Relaxed structures: Zr2CoNiGe2

In Zr2CoNiGe2, a fraction x of the Zr atoms was replaced by Ti. Every composition used one cell of 12 atoms with 4 of these sites, and the atoms and the lattice relaxed.

Zr2CoNiGe2 (Pmc21), relaxed in r2SCAN:
{"group": "Pmc2_1", "cell": {"a": 3.88, "b": 7.275, "c": 6.564}, "sites": [["Co", "2a", 0, 0.3133, 0.8665], ["Ge", "2a", 0, 0.362, 0.2282], ["Ge", "2b", 0.5, 0.145, 0.7689], ["Ni", "2b", 0.5, 0.1844, 0.1414], ["Zr", "2a", 0, 0.0568, 0.4842], ["Zr", "2b", 0.5, 0.4465, 0.5108]]}

Zr2CoNiGe2 (Pmc21), relaxed in PBEsol:
{"group": "Pmc2_1", "cell": {"a": 3.856, "b": 7.241, "c": 6.502}, "sites": [["Co", "2a", 0, 0.3135, 0.8633], ["Ge", "2a", 0, 0.3634, 0.2275], ["Ge", "2b", 0.5, 0.1433, 0.7699], ["Ni", "2b", 0.5, 0.1846, 0.1436], ["Zr", "2a", 0, 0.0582, 0.4837], ["Zr", "2b", 0.5, 0.4445, 0.5119]]}

Zr2CoNiGe2 (Pmc21), relaxed in r2SCAN+rVV10:
{"group": "Pmc2_1", "cell": {"a": 3.869, "b": 7.257, "c": 6.542}, "sites": [["Co", "2a", 0, 0.3133, 0.866], ["Ge", "2a", 0, 0.3622, 0.2281], ["Ge", "2b", 0.5, 0.1447, 0.7692], ["Ni", "2b", 0.5, 0.1844, 0.1417], ["Zr", "2a", 0, 0.0572, 0.4842], ["Zr", "2b", 0.5, 0.446, 0.5109]]}

Zr2CoNiGe2 (Pmc21), relaxed in HSE06:
{"group": "Pmc2_1", "cell": {"a": 3.865, "b": 7.245, "c": 6.573}, "sites": [["Co", "2a", 0, 0.3117, 0.8723], ["Ge", "2a", 0, 0.3614, 0.2309], ["Ge", "2b", 0.5, 0.1466, 0.7653], ["Ni", "2b", 0.5, 0.1846, 0.1371], ["Zr", "2a", 0, 0.0553, 0.4836], ["Zr", "2b", 0.5, 0.4497, 0.5109]]}

Zr2CoNiGe2 (Pmc21), relaxed in HISS:
{"group": "Pmc2_1", "cell": {"a": 3.864, "b": 7.202, "c": 6.554}, "sites": [["Co", "2a", 0, 0.3104, 0.8719], ["Ge", "2a", 0, 0.3604, 0.2317], ["Ge", "2b", 0.5, 0.1473, 0.7652], ["Ni", "2b", 0.5, 0.1842, 0.1361], ["Zr", "2a", 0, 0.0543, 0.4849], ["Zr", "2b", 0.5, 0.451, 0.5103]]}

Zr3TiCo2Ni2Ge4 (Pm), relaxed in PBEsol:
{"group": "Pm", "cell": {"a": 6.428, "b": 3.822, "c": 7.189, "beta": 90.3}, "sites": [["Co", "1a", 0.3634, 0, 0.9354], ["Co", "1a", 0.8683, 0, 0.5635], ["Ge", "1a", 0.2401, 0, 0.6189], ["Ge", "1a", 0.7205, 0, 0.876], ["Ge", "1b", 0.2689, 0.5, 0.1074], ["Ge", "1b", 0.7658, 0.5, 0.4011], ["Ni", "1b", 0.1456, 0.5, 0.4362], ["Ni", "1b", 0.6424, 0.5, 0.0612], ["Ti", "1b", 0.5117, 0.5, 0.6953], ["Zr", "1a", 0.4825, 0, 0.3115], ["Zr", "1a", 0.9782, 0, 0.19], ["Zr", "1b", 0.0126, 0.5, 0.8035]]}

Zr3TiCo2Ni2Ge4 (Pm), relaxed in r2SCAN+rVV10:
{"group": "Pm", "cell": {"a": 6.468, "b": 3.833, "c": 7.201, "beta": 90.26}, "sites": [["Co", "1a", 0.366, 0, 0.9344], ["Co", "1a", 0.8705, 0, 0.5634], ["Ge", "1a", 0.2402, 0, 0.6179], ["Ge", "1a", 0.7211, 0, 0.8772], ["Ge", "1b", 0.2687, 0.5, 0.106], ["Ge", "1b", 0.765, 0.5, 0.403], ["Ni", "1b", 0.1438, 0.5, 0.4357], ["Ni", "1b", 0.6408, 0.5, 0.0612], ["Ti", "1b", 0.5104, 0.5, 0.697], ["Zr", "1a", 0.4829, 0, 0.3108], ["Zr", "1a", 0.9787, 0, 0.1911], ["Zr", "1b", 0.0117, 0.5, 0.8023]]}

Zr3TiCo2Ni2Ge4 (Pm), relaxed in HSE06:
{"group": "Pm", "cell": {"a": 6.495, "b": 3.826, "c": 7.189, "beta": 90.26}, "sites": [["Co", "1a", 0.3719, 0, 0.9345], ["Co", "1a", 0.8748, 0, 0.5626], ["Ge", "1a", 0.2422, 0, 0.6175], ["Ge", "1a", 0.7237, 0, 0.8786], ["Ge", "1b", 0.2657, 0.5, 0.1039], ["Ge", "1b", 0.7616, 0.5, 0.4041], ["Ni", "1b", 0.1396, 0.5, 0.4357], ["Ni", "1b", 0.6366, 0.5, 0.0613], ["Ti", "1b", 0.5114, 0.5, 0.7], ["Zr", "1a", 0.4823, 0, 0.3095], ["Zr", "1a", 0.9787, 0, 0.1928], ["Zr", "1b", 0.0117, 0.5, 0.7994]]}

Zr3TiCo2Ni2Ge4 (Pm), relaxed in HISS:
{"group": "Pm", "cell": {"a": 6.471, "b": 3.819, "c": 7.149, "beta": 90.25}, "sites": [["Co", "1a", 0.3722, 0, 0.9348], ["Co", "1a", 0.8744, 0, 0.5619], ["Ge", "1a", 0.2426, 0, 0.6171], ["Ge", "1a", 0.7239, 0, 0.8795], ["Ge", "1b", 0.2659, 0.5, 0.1027], ["Ge", "1b", 0.7614, 0.5, 0.4048], ["Ni", "1b", 0.1389, 0.5, 0.4353], ["Ni", "1b", 0.6359, 0.5, 0.0622], ["Ti", "1b", 0.5113, 0.5, 0.701], ["Zr", "1a", 0.483, 0, 0.3089], ["Zr", "1a", 0.9797, 0, 0.1934], ["Zr", "1b", 0.0108, 0.5, 0.7983]]}

ZrTiCoNiGe2 (Pm), relaxed in PBEsol:
{"group": "Pm", "cell": {"a": 6.347, "b": 3.79, "c": 7.139, "beta": 90.05}, "sites": [["Co", "1a", 0.3672, 0, 0.9398], ["Co", "1a", 0.859, 0, 0.562], ["Ge", "1a", 0.2231, 0, 0.6175], ["Ge", "1a", 0.7415, 0, 0.8804], ["Ge", "1b", 0.2741, 0.5, 0.1102], ["Ge", "1b", 0.7568, 0.5, 0.3861], ["Ni", "1b", 0.1393, 0.5, 0.4379], ["Ni", "1b", 0.6464, 0.5, 0.0641], ["Ti", "1a", 0.4778, 0, 0.3098], ["Ti", "1b", 0.0182, 0.5, 0.808], ["Zr", "1a", 0.9827, 0, 0.1909], ["Zr", "1b", 0.514, 0.5, 0.6933]]}

ZrTiCoNiGe2 (Pm), relaxed in r2SCAN+rVV10:
{"group": "Pm", "cell": {"a": 6.386, "b": 3.801, "c": 7.144, "beta": 90.07}, "sites": [["Co", "1a", 0.3695, 0, 0.9402], ["Co", "1a", 0.8617, 0, 0.5631], ["Ge", "1a", 0.2238, 0, 0.6159], ["Ge", "1a", 0.7415, 0, 0.8815], ["Ge", "1b", 0.2733, 0.5, 0.1084], ["Ge", "1b", 0.7566, 0.5, 0.3875], ["Ni", "1b", 0.1377, 0.5, 0.4377], ["Ni", "1b", 0.6444, 0.5, 0.0652], ["Ti", "1a", 0.4785, 0, 0.3087], ["Ti", "1b", 0.0168, 0.5, 0.8058], ["Zr", "1a", 0.9833, 0, 0.1917], ["Zr", "1b", 0.5129, 0.5, 0.6945]]}

ZrTiCoNiGe2 (Pm), relaxed in HSE06:
{"group": "Pm", "cell": {"a": 6.413, "b": 3.797, "c": 7.124, "beta": 90.06}, "sites": [["Co", "1a", 0.3742, 0, 0.9411], ["Co", "1a", 0.8683, 0, 0.5639], ["Ge", "1a", 0.2274, 0, 0.6143], ["Ge", "1a", 0.7429, 0, 0.8826], ["Ge", "1b", 0.2697, 0.5, 0.106], ["Ge", "1b", 0.754, 0.5, 0.3897], ["Ni", "1b", 0.1337, 0.5, 0.4375], ["Ni", "1b", 0.6399, 0.5, 0.0661], ["Ti", "1a", 0.4781, 0, 0.3067], ["Ti", "1b", 0.0164, 0.5, 0.8016], ["Zr", "1a", 0.983, 0, 0.1932], ["Zr", "1b", 0.5125, 0.5, 0.6975]]}

ZrTiCoNiGe2 (Pm), relaxed in HISS:
{"group": "Pm", "cell": {"a": 6.386, "b": 3.79, "c": 7.077, "beta": 90.08}, "sites": [["Co", "1a", 0.3736, 0, 0.9416], ["Co", "1a", 0.8688, 0, 0.564], ["Ge", "1a", 0.228, 0, 0.6131], ["Ge", "1a", 0.7433, 0, 0.8835], ["Ge", "1b", 0.27, 0.5, 0.1052], ["Ge", "1b", 0.7542, 0.5, 0.3905], ["Ni", "1b", 0.1329, 0.5, 0.437], ["Ni", "1b", 0.6389, 0.5, 0.0668], ["Ti", "1a", 0.4788, 0, 0.3061], ["Ti", "1b", 0.0157, 0.5, 0.8], ["Zr", "1a", 0.9843, 0, 0.1939], ["Zr", "1b", 0.5116, 0.5, 0.6983]]}

ZrTi3Co2Ni2Ge4 (Pm), relaxed in PBEsol:
{"group": "Pm", "cell": {"a": 6.265, "b": 3.749, "c": 7.085, "beta": 90.34}, "sites": [["Co", "1b", 0.3633, 0.5, 0.0585], ["Co", "1b", 0.8588, 0.5, 0.4406], ["Ge", "1a", 0.2603, 0, 0.885], ["Ge", "1a", 0.7648, 0, 0.6228], ["Ge", "1b", 0.2252, 0.5, 0.3829], ["Ge", "1b", 0.7466, 0.5, 0.1115], ["Ni", "1a", 0.1394, 0, 0.5641], ["Ni", "1a", 0.6412, 0, 0.9353], ["Ti", "1a", 0.0214, 0, 0.1885], ["Ti", "1b", 0.4768, 0.5, 0.6935], ["Ti", "1b", 0.9813, 0.5, 0.8083], ["Zr", "1a", 0.521, 0, 0.3089]]}

ZrTi3Co2Ni2Ge4 (Pm), relaxed in r2SCAN+rVV10:
{"group": "Pm", "cell": {"a": 6.301, "b": 3.76, "c": 7.084, "beta": 90.33}, "sites": [["Co", "1b", 0.3653, 0.5, 0.0584], ["Co", "1b", 0.861, 0.5, 0.44], ["Ge", "1a", 0.2598, 0, 0.8865], ["Ge", "1a", 0.7649, 0, 0.6216], ["Ge", "1b", 0.2255, 0.5, 0.3844], ["Ge", "1b", 0.7466, 0.5, 0.11], ["Ni", "1a", 0.1381, 0, 0.5649], ["Ni", "1a", 0.6393, 0, 0.9341], ["Ti", "1a", 0.0199, 0, 0.1901], ["Ti", "1b", 0.4776, 0.5, 0.6947], ["Ti", "1b", 0.9823, 0.5, 0.8077], ["Zr", "1a", 0.5198, 0, 0.3075]]}

ZrTi3Co2Ni2Ge4 (Pm), relaxed in HSE06:
{"group": "Pm", "cell": {"a": 6.327, "b": 3.758, "c": 7.058, "beta": 90.36}, "sites": [["Co", "1b", 0.3701, 0.5, 0.0582], ["Co", "1b", 0.8672, 0.5, 0.4394], ["Ge", "1a", 0.2563, 0, 0.8891], ["Ge", "1a", 0.7629, 0, 0.6185], ["Ge", "1b", 0.2283, 0.5, 0.3864], ["Ge", "1b", 0.7487, 0.5, 0.1087], ["Ni", "1a", 0.1347, 0, 0.5656], ["Ni", "1a", 0.6351, 0, 0.9328], ["Ti", "1a", 0.0188, 0, 0.1942], ["Ti", "1b", 0.4774, 0.5, 0.697], ["Ti", "1b", 0.9822, 0.5, 0.8065], ["Zr", "1a", 0.5184, 0, 0.3036]]}

ZrTi3Co2Ni2Ge4 (Pm), relaxed in HISS:
{"group": "Pm", "cell": {"a": 6.301, "b": 3.75, "c": 7.004, "beta": 90.39}, "sites": [["Co", "1b", 0.3696, 0.5, 0.058], ["Co", "1b", 0.8679, 0.5, 0.4396], ["Ge", "1a", 0.2559, 0, 0.8897], ["Ge", "1a", 0.7636, 0, 0.6175], ["Ge", "1b", 0.2289, 0.5, 0.388], ["Ge", "1b", 0.7494, 0.5, 0.1075], ["Ni", "1a", 0.1337, 0, 0.5661], ["Ni", "1a", 0.6339, 0, 0.9319], ["Ti", "1a", 0.0182, 0, 0.1953], ["Ti", "1b", 0.4785, 0.5, 0.6981], ["Ti", "1b", 0.9833, 0.5, 0.8059], ["Zr", "1a", 0.517, 0, 0.3022]]}

Ti2CoNiGe2 (Pmc21), relaxed in PBEsol:
{"group": "Pmc2_1", "cell": {"a": 3.712, "b": 7.028, "c": 6.173}, "sites": [["Co", "2a", 0, 0.3107, 0.8638], ["Ge", "2a", 0, 0.3702, 0.2394], ["Ge", "2b", 0.5, 0.1357, 0.7584], ["Ni", "2b", 0.5, 0.1871, 0.1418], ["Ti", "2a", 0, 0.0592, 0.475], ["Ti", "2b", 0.5, 0.4428, 0.5217]]}

Ti2CoNiGe2 (Pmc21), relaxed in r2SCAN+rVV10:
{"group": "Pmc2_1", "cell": {"a": 3.72, "b": 7.025, "c": 6.208}, "sites": [["Co", "2a", 0, 0.3115, 0.8659], ["Ge", "2a", 0, 0.369, 0.2395], ["Ge", "2b", 0.5, 0.1371, 0.7583], ["Ni", "2b", 0.5, 0.1862, 0.1402], ["Ti", "2a", 0, 0.0585, 0.4758], ["Ti", "2b", 0.5, 0.4442, 0.5202]]}

Ti2CoNiGe2 (Pmc21), relaxed in HSE06:
{"group": "Pmc2_1", "cell": {"a": 3.714, "b": 6.999, "c": 6.232}, "sites": [["Co", "2a", 0, 0.3124, 0.8702], ["Ge", "2a", 0, 0.3672, 0.2413], ["Ge", "2b", 0.5, 0.1396, 0.7561], ["Ni", "2b", 0.5, 0.1852, 0.1367], ["Ti", "2a", 0, 0.0571, 0.4761], ["Ti", "2b", 0.5, 0.4475, 0.5195]]}

Ti2CoNiGe2 (Pmc21), relaxed in HISS:
{"group": "Pmc2_1", "cell": {"a": 3.702, "b": 6.951, "c": 6.201}, "sites": [["Co", "2a", 0, 0.3127, 0.8705], ["Ge", "2a", 0, 0.3662, 0.2417], ["Ge", "2b", 0.5, 0.1405, 0.7563], ["Ni", "2b", 0.5, 0.1845, 0.136], ["Ti", "2a", 0, 0.0568, 0.4768], ["Ti", "2b", 0.5, 0.4487, 0.5186]]}
